Sc3Zn4 (I4/mmm)

Sc3Zn4 was built from Sc3Cu4 (I4/mmm) by replacing Cu by Zn.

We optimised the atoms and lattice with plane-wave r2SCAN in our DFT code, keeping the symmetry. For comparison we relaxed it with the hybrid HSE03 (our DFT code), PBEsol (our DFT code) and the machine-learned potential MACE-MPA-0.

Computing times, on virtual CPUs of a shared AMD EPYC server
Method | k-points | One run
r2SCAN (our DFT code) | 12×12×12 | 88 s on 1 CPU
PBEsol (our DFT code) | 12×12×12 | 58 s on 1 CPU
MS-PBEl (VASP) | 12×12×12 | not given
r2SCAN (our DFT code, second run) | 12×12×12 | 53 s on 1 CPU
HSE03 (our DFT code) | 10×10×10 | 32 s on 16 CPUs
MACE-MPA-0 | n/a | under 1 s on 1 CPU
One run is the wall time to compute the 7-atom cell from scratch, at fixed geometry with those k-points, plus any analysis of its bands, orbitals and charges, which differs between methods.

The cell's proportions changed by 34% as it relaxed. HSE03 tends to make a metal's bands too wide and its moments too large, so a GGA is often nearer to measurement. HSE03 is the screened hybrid HSE with about the range that was first printed for it, which is shorter than HSE06's. The density of states is a broadened average over interpolated bands, and can be 20% or more from the value at the Fermi level itself.

Formation energy (eV/atom): r2SCAN gives −0.241, PBEsol gives −0.222, MACE-MPA-0 gives −0.212
Volume per atom (Å³): r2SCAN gives 17.90, HSE03 gives 18.54, PBEsol gives 17.46, MACE-MPA-0 gives 18.32
Bulk modulus (GPa): r2SCAN gives 78, PBEsol gives 79, MACE-MPA-0 gives 66
Density of states at E_F (states/eV per atom): r2SCAN gives 0.78, HSE03 gives 0.59, PBEsol gives 0.87
Shear modulus (GPa): r2SCAN gives 51, PBEsol gives 47, MACE-MPA-0 gives 36
Debye temperature from elasticity (K): r2SCAN gives 391, PBEsol gives 376, MACE-MPA-0 gives 332
Highest phonon at Γ (cm⁻¹): PBEsol gives 217, MACE-MPA-0 gives 174

It has no band gap in r2SCAN, and the states at the Fermi level are mainly Sc d. It has none in HSE03 either.

At 0 K, PBEsol finds no imaginary vibration at the zone centre.

Tetragonal, I4/mmm (No. 139), with a = 3.059 Å, c = 26.777 Å
Sc 2a (0, 0, 0), 4e (0, 0, 0.2975)
Zn 4e (0, 0, 0.1294), 4e (0, 0, 0.4271)